Relaxed structures: InGa5Al2N8

One point defect at a time was put into InGa5Al2N8: N-on-Ga antisite (site 2 of 3); In interstitial; H interstitial. The perfect cell has 32 atoms. Its lattice was held, and the atoms relaxed.

InGa5Al2N8 (C222), relaxed in r2SCAN:
{"group": "C222", "cell": {"a": 9.053, "b": 9.057, "c": 4.525}, "sites": [["Al", "4g", 0, 0.2453, 0], ["Ga", "2d", 0, 0, 0.5], ["Ga", "4e", 0.2453, 0, 0], ["Ga", "4k", 0.25, 0.25, 0.497], ["In", "2c", 0, 0.5, 0.5], ["N", "8l", 0.1214, 0.1267, 0.7496], ["N", "8l", 0.1303, 0.3642, 0.2236]]}

InGa5Al2N8 (C222), relaxed in PBEsol:
{"group": "C222", "cell": {"a": 9.055, "b": 9.059, "c": 4.524}, "sites": [["Al", "4e", 0.2454, 0, 0], ["Ga", "2d", 0, 0, 0.5], ["Ga", "4g", 0, 0.2453, 0], ["Ga", "4k", 0.25, 0.25, 0.5024], ["In", "2c", 0, 0.5, 0.5], ["N", "8l", 0.1267, 0.1216, 0.2506], ["N", "8l", 0.1355, 0.3695, 0.7758]]}

A neutral N-on-Ga antisite (site 2 of 3) in InGa5Al2N8 (C222), 32-atom cell, relaxed in r2SCAN:
32
Lattice="4.5266 -4.5287 4.525 4.5266 4.5287 4.525 -4.5266 4.5287 4.525" pbc="T T T"
N -1.1 1.144 1.197
Ga -2.263 2.264 2.297
N 2.263 -2.264 2.834
N 1.157 1.129 3.344
N -1.115 3.366 3.448
N 3.116 -1.458 3.559
Al 0.004 2.214 4.464
Al 4.539 -2.379 4.598
Ga 2.133 0.037 4.614
Ga 2.393 4.492 4.614
N -0.96 1.024 5.456
N 3.36 1.219 5.511
N 1.166 3.309 5.511
Ga -0.054 0.058 6.772
In 4.656 0.131 6.784
Ga 2.263 2.264 6.76
In -0.129 4.398 6.784
Ga 4.581 4.47 6.772
N 1.074 1.203 7.885
N 3.453 3.325 7.885
N 1.115 5.691 7.973
N 5.938 1.458 8.084
Ga 2.205 -0.016 9.006
Ga 2.322 4.545 9.006
Al -0.004 6.843 8.989
Al 4.514 2.379 9.123
N 3.368 1.206 10.028
N 1.159 3.323 10.028
N 0.96 8.033 9.981
N 5.626 3.385 10.247
Ga 2.263 2.264 11.253
N 3.37 3.4 12.394

A neutral N-on-Ga antisite (site 2 of 3) in InGa5Al2N8 (C222), 32-atom cell, relaxed in PBEsol:
32
Lattice="4.5294 -4.5276 4.5243 4.5294 4.5276 4.5243 -4.5294 4.5276 4.5243" pbc="T T T"
N -1.102 1.145 1.198
Ga -2.265 2.264 2.296
N 2.265 -2.264 2.812
N 1.157 1.128 3.346
N -1.119 3.368 3.448
N 3.112 -1.46 3.544
Al 0.004 2.216 4.466
Al 4.539 -2.373 4.593
Ga 2.139 0.031 4.609
Ga 2.39 4.496 4.609
N -0.968 1.029 5.468
N 3.361 1.215 5.512
N 1.168 3.312 5.512
Ga -0.051 0.055 6.774
In 4.656 0.13 6.786
Ga 2.265 2.264 6.758
In -0.127 4.398 6.786
Ga 4.58 4.472 6.774
N 1.078 1.201 7.884
N 3.452 3.327 7.884
N 1.119 5.688 7.972
N 5.947 1.46 8.068
Ga 2.207 -0.015 9.009
Ga 2.323 4.542 9.009
Al -0.004 6.84 8.991
Al 4.519 2.373 9.117
N 3.369 1.202 10.03
N 1.161 3.326 10.03
N 0.968 8.026 9.992
N 5.631 3.383 10.246
Ga 2.265 2.264 11.254
N 3.372 3.4 12.395

A neutral In interstitial in InGa5Al2N8 (C222), 32-atom cell, relaxed in r2SCAN:
33
Lattice="4.5266 -4.5287 4.525 4.5266 4.5287 4.525 -4.5266 4.5287 4.525" pbc="T T T"
N 1.191 -1.187 1.22
N -1.025 1.159 1.201
Ga 0.061 -0.032 2.309
In 2.28 2.182 3.168
N 3.242 -1.275 3.472
N -1.131 3.094 3.491
N 0.861 0.808 3.831
N 3.701 3.554 3.831
Ga -2.312 4.267 4.375
Ga 2.24 -0.184 4.696
Al -0.069 2.133 4.698
Al 4.631 2.23 4.698
Ga 2.321 4.547 4.696
N 3.411 1.097 5.643
N 1.151 3.266 5.644
In 4.699 -0.242 6.83
Ga 2.281 2.181 6.794
In -0.137 4.605 6.83
Ga 2.281 6.71 6.798
N 1.115 1.059 7.912
N 3.447 3.303 7.912
N 5.846 1.109 7.996
N 1.167 5.798 8.016
Al -0.139 2.144 8.888
Al 4.7 2.219 8.888
Ga 2.347 4.624 8.901
N 3.58 0.92 9.527
N 0.982 3.443 9.527
Ga 2.281 2.181 9.895
N 5.587 3.204 10.251
N 3.371 5.55 10.27
Ga 2.281 6.71 11.324
Ga 4.5 4.395 11.359

A neutral In interstitial in InGa5Al2N8 (C222), 32-atom cell, relaxed in PBEsol:
33
Lattice="4.5294 -4.5276 4.5243 4.5294 4.5276 4.5243 -4.5294 4.5276 4.5243" pbc="T T T"
N 1.201 -1.181 1.218
N -1.024 1.165 1.199
Ga 0.067 -0.027 2.296
In 2.281 2.181 3.226
N 3.253 -1.269 3.464
N -1.129 3.102 3.484
N 0.852 0.796 3.838
N 3.712 3.565 3.837
Ga -2.319 4.278 4.369
Ga 2.241 -0.199 4.698
Al -0.081 2.131 4.701
Al 4.645 2.23 4.701
Ga 2.324 4.561 4.697
N 3.407 1.098 5.628
N 1.158 3.264 5.628
In 4.687 -0.23 6.818
Ga 2.282 2.181 6.791
In -0.122 4.591 6.818
Ga 2.282 6.708 6.796
N 1.115 1.054 7.891
N 3.45 3.307 7.891
N 5.84 1.103 7.989
N 1.165 5.787 8.009
Al -0.127 2.137 8.88
Al 4.691 2.225 8.881
Ga 2.355 4.61 8.893
N 3.578 0.921 9.542
N 0.987 3.441 9.542
Ga 2.281 2.179 9.958
N 5.589 3.197 10.248
N 3.363 5.543 10.267
Ga 4.498 4.389 11.344
Ga 2.282 6.709 11.321

A neutral H interstitial in InGa5Al2N8 (C222), 32-atom cell, relaxed in r2SCAN:
33
Lattice="4.5266 -4.5287 4.525 4.5266 4.5287 4.525 -4.5266 4.5287 4.525" pbc="T T T"
N -1.101 1.154 1.158
N 3.335 -1.265 3.504
N 1.134 1.247 3.471
N -1.233 3.312 3.512
H 1.786 1.762 4.092
Al 4.512 -2.319 4.523
Al 4.5 2.307 4.525
Ga 2.279 4.536 4.533
Ga 2.261 -0.143 4.602
Al -0.129 2.279 4.581
N 3.304 1.226 5.524
N 1.146 3.293 5.536
N 5.599 3.39 5.67
In 4.503 0.005 6.799
Ga 2.233 2.264 6.786
Ga 6.755 2.253 6.803
In -0.032 4.538 6.796
Ga 4.476 4.494 6.765
Ga 2.231 6.782 6.815
N 1.072 1.149 7.917
N 3.419 3.397 7.928
N -1.125 7.914 7.916
N 5.687 1.232 8.049
N 1.147 5.768 8.047
Ga 2.184 0.009 9.045
Al 4.507 2.299 9.041
Ga 2.272 4.545 9.038
N 3.329 1.226 10.036
N 1.142 3.317 10.033
N 5.579 3.357 10.2
N 3.386 5.669 10.192
Ga 2.299 2.341 11.186
Ga 4.502 4.539 11.317

A neutral H interstitial in InGa5Al2N8 (C222), 32-atom cell, relaxed in PBEsol:
33
Lattice="4.5294 -4.5276 4.5243 4.5294 4.5276 4.5243 -4.5294 4.5276 4.5243" pbc="T T T"
N -1.104 1.153 1.157
N 3.338 -1.264 3.497
N 1.148 1.249 3.475
N -1.237 3.315 3.504
H 1.786 1.789 4.125
Al 4.515 -2.318 4.521
Al 4.503 2.305 4.524
Ga 2.282 4.534 4.531
Ga 2.259 -0.142 4.593
Al -0.134 2.278 4.576
N 3.303 1.223 5.524
N 1.149 3.291 5.532
N 5.603 3.392 5.671
In 4.506 0.005 6.796
Ga 2.235 2.263 6.786
Ga 6.757 2.251 6.798
In -0.028 4.535 6.793
Ga 4.481 4.497 6.768
Ga 2.23 6.78 6.809
N 1.074 1.148 7.913
N 3.419 3.395 7.926
N -1.125 7.912 7.913
N 5.692 1.227 8.044
N 1.149 5.763 8.042
Ga 2.182 0.009 9.043
Al 4.51 2.295 9.04
Ga 2.272 4.541 9.037
N 3.33 1.219 10.037
N 1.143 3.317 10.037
N 5.583 3.357 10.197
N 3.385 5.665 10.19
Ga 2.299 2.335 11.19
Ga 4.506 4.537 11.314
